Cs2Cd2Br3I3 (Cmmm)

This crystal was modelled from Cs2Pb2Br3I3 (Cmmm; itself made from CsPbI3 by substitution) by replacing Pb by Cd.

How was it computed?
Structure relaxed by PBEsol in a DFT program. Relaxed separately: the machine-learned potential PET-OMat-S and r2SCAN.

Computing times, on virtual CPUs of a shared Intel Xeon (Granite Rapids) server
Method | k-points | One run
PBEsol | 3×3×5 | 31 s on 1 CPU
r2SCAN | 3×3×5 | 38 s on 1 CPU
PET-OMat-S | n/a | under 1 s on 1 CPU
One run is the wall time to compute the 10-atom cell from scratch, at fixed geometry with those k-points, plus any analysis of its bands, orbitals and charges, which differs between methods.

A machine-learned potential finds that this structure, once disturbed, distorts and gains at least 28 meV per atom. Spin-orbit coupling is left out of the properties listed below, though the crystal holds I. The formation energy's elemental references include the Br2 molecule and the I2 molecule.

Where are the atoms?
The crystal is orthorhombic (Cmmm). Its primitive cell in JSON:
{"lattice_angstrom": [[0.0, -5.7154, 5.8743], [0.0, 5.7154, 5.8743], [-5.4935, 0.0, 0.0]], "species": ["Br", "Br", "Br", "I", "I", "I", "Cs", "Cs", "Cd", "Cd"], "fractional": [[0.2665, 0.7335, 0.5], [0.7335, 0.2665, 0.5], [0.5, 0.5, 0.0], [0.0, 0.0, 0.0], [0.5, 0.0, 0.0], [0.0, 0.5, 0.0], [0.2645, 0.2645, 0.5], [0.7355, 0.7355, 0.5], [0.2571, 0.7429, 0.0], [0.7429, 0.2571, 0.0]]}

What is known of its stability?
At 0 K, PBEsol finds it unstable, with imaginary vibration at the zone centre (down to 30i cm⁻¹).

What does the calculation predict?
Property | Method and value
Band gap (eV) | PBEsol gives 0.00, r2SCAN gives 0.53
Formation energy (eV/atom) | PBEsol gives −1.245, PET-OMat-S gives −1.218, r2SCAN gives −1.423
Volume per atom (Å³) | PBEsol gives 36.89, PET-OMat-S gives 39.85, r2SCAN gives 38.37
Bulk modulus (GPa) | PBEsol gives 25, PET-OMat-S gives 20

It has no band gap in PBEsol.